Relaxed structures: Rh2AuIn

The amount of Ga in Rh2AuIn was varied, by putting it in place of one Au atom in cells of 32 and 16 atoms. In each cell the atoms and the lattice relaxed.

Rh2AuIn (P4/mmm), relaxed in PBEsol (GPAW):
{"group": "P4/mmm", "cell": {"a": 4.398, "c": 3.281}, "sites": [["Au", "1a", 0, 0, 0], ["In", "1c", 0.5, 0.5, 0], ["Rh", "2e", 0, 0.5, 0.5]]}

Ga substituting for Au in Rh2AuIn (P4/mmm), 12.5% Ga, relaxed in r2SCAN (VASP):
{"group": "I4/mmm", "cell": {"a": 8.853, "c": 13.028}, "sites": [["Au", "2b", 0, 0, 0.5], ["Au", "4c", 0, 0.5, 0], ["Au", "4d", 0, 0.5, 0.25], ["Au", "4e", 0, 0, 0.2501], ["Ga", "2a", 0, 0, 0], ["In", "8f", 0.25, 0.25, 0.25], ["In", "8h", 0.2451, 0.2451, 0.5], ["Rh", "16n", 0, 0.2409, 0.1184], ["Rh", "16n", 0, 0.2503, 0.3734]]}

Ga substituting for Au in Rh2AuIn (P4/mmm), 12.5% Ga, relaxed in PBEsol (GPAW):
{"group": "I4/mmm", "cell": {"a": 8.831, "c": 12.935}, "sites": [["Au", "2b", 0, 0, 0.5], ["Au", "4c", 0, 0.5, 0], ["Au", "4d", 0, 0.5, 0.25], ["Au", "4e", 0, 0, 0.2503], ["Ga", "2a", 0, 0, 0], ["In", "8f", 0.25, 0.25, 0.25], ["In", "8h", 0.2454, 0.2454, 0.5], ["Rh", "16n", 0, 0.2415, 0.1188], ["Rh", "16n", 0, 0.2503, 0.3735]]}

Ga substituting for Au in Rh2AuIn (P4/mmm), 25% Ga, relaxed in r2SCAN (VASP):
{"group": "I4/mmm", "cell": {"a": 8.816, "c": 6.526}, "sites": [["Au", "2b", 0, 0, 0.5], ["Au", "4c", 0, 0.5, 0], ["Ga", "2a", 0, 0, 0], ["In", "8h", 0.24, 0.24, 0.5], ["Rh", "16n", 0, 0.2416, 0.2311]]}

Ga substituting for Au in Rh2AuIn (P4/mmm), 25% Ga, relaxed in PBEsol (GPAW):
{"group": "I4/mmm", "cell": {"a": 8.791, "c": 6.485}, "sites": [["Au", "2b", 0, 0, 0.5], ["Au", "4c", 0, 0.5, 0], ["Ga", "2a", 0, 0, 0], ["In", "8h", 0.2403, 0.2403, 0.5], ["Rh", "16n", 0, 0.2422, 0.2318]]}
